CdMnSe2 (Pm)

This crystal was built from CdMnTe2 (R3m) by replacing Te by Se.

Structure relaxed by r2SCAN in the program VASP. Also run on that structure: the hybrid PBE0 (VASP). Relaxed separately: PBEsol (Quantum ESPRESSO).

Computing times, on virtual CPUs of a shared server
Method | k-points | One run
r2SCAN (VASP) | 6×3×4 | not given
r2SCAN (GPAW) | 6×3×4 | 4.6 min on 8 CPUs
PBEsol (Quantum ESPRESSO) | 6×3×4 | not given
rSCAN (GPAW) | 6×3×4 | 4 min on 8 CPUs
PBE0 (VASP) | 3×2×2 | not given
One run is the wall time to compute the 8-atom cell from scratch, at fixed geometry with those k-points, plus any analysis of its bands, orbitals and charges, which differs between methods.

To within 0.02 Å, the relaxed crystal has the higher symmetry Cm. The relaxed crystal lies within 0.1 Å of the higher symmetry R3m. In a test of crystals so near a higher symmetry, about one in twenty had stopped over 1 meV per atom short of its minimum. The formation energy's elemental references include antiferromagnetic fcc Mn. Bulk CdMnSe2 was computed with one antiparallel order, which can lower its symmetry. At its relaxed geometry under PBEsol, the parallel order ends about 135 meV per magnetic atom higher, and no other order was tried.

data_CdMnSe2
_symmetry_space_group_name_H-M 'Pm'
_symmetry_Int_Tables_number 6
_cell_length_a 7.324
_cell_length_b 4.259
_cell_length_c 7.344
_cell_angle_alpha 90
_cell_angle_beta 109.41
_cell_angle_gamma 90
loop_
_atom_site_label
_atom_site_fract_x
_atom_site_fract_y
_atom_site_fract_z
Mn1 0.9981 0.5 0.4961
Cd1 0.0021 0 0.0039
Se1 0.1294 0 0.3877
Se2 0.1205 0.5 0.8624
Mn2 0.4981 0 0.496
Cd2 0.5021 0.5 0.0039
Se3 0.6294 0.5 0.3877
Se4 0.6204 0 0.8623

Mn has 4 Se at 2.54 to 2.57 Å; Cd has 4 Se at 2.64 to 2.66 Å.

Method | Band gap (eV) | Formation energy (eV/atom) | Volume per atom (Å³) | Harmonic-mean electron mass (m_e)
r2SCAN | 1.47 | −0.842 | 27.01 | 0.172
PBE0 | 2.83 | n/a | n/a | n/a
PBEsol | 0.82 | −0.418 | 25.76 | 0.150

In r2SCAN the gap is direct in this ordered cell; the valence edge is mainly Se p and Mn d; the conduction edge is mainly Se s and Cd s.

At 0 K, the machine-learned potential PET-OMat-S finds no imaginary vibration in a supercell of 16 atoms.